PtPN3 (Amm2)

This crystal was built from TiPN3 (Amm2) by replacing Ti by Pt.

Method
PBEsol: plane-wave DFT (VASP), gave the structure
PET-OMAD-S: machine-learned potential, relaxed for itself

Computing times, on virtual CPUs of a shared server
Method | k-points | One run
PBEsol (VASP) | 13×8×8 | not given
r2SCAN (GPAW) | 13×8×8 | 4.1 min on 6 CPUs
PET-OMAD-S | n/a | under 1 s on 1 CPU
One run is the wall time to compute the 5-atom cell from scratch, at fixed geometry with those k-points, plus any analysis of its bands, orbitals and charges, which differs between methods.

The cell's proportions changed by 23% as it relaxed. A machine-learned potential finds that this structure, once disturbed, distorts and gains at least 35 meV per atom. The formation energy's elemental references include orthorhombic P.

Structure
The crystal is orthorhombic (Amm2). Its primitive cell in POSCAR format:
PtPN3
1.0
2.8352 0 0
0 2.6215 5.1433
0 -2.6215 5.1433
N P Pt
3 1 1
Direct
0.5 0.7247 0.223
0 0.1533 0.1533
0.5 0.223 0.7247
0.5 0.0752 0.0752
0 0.4519 0.4519

P has 4 N at 1.63 to 1.67 Å; Pt has 4 N at 1.95 Å.

Properties
Formation energy (eV/atom): PBEsol gives 0.283, PET-OMAD-S gives 0.247
Volume per atom (Å³): PBEsol gives 15.29, PET-OMAD-S gives 15.97

It has no band gap in PBEsol. Local-orbital LDA in the program SIESTA disagrees on the formation energy, giving −0.008 eV/atom.

Stability
At 0 K, PET-OMAD-S finds almost no stiffness against one strain. In PBEsol it is unstable against its elements.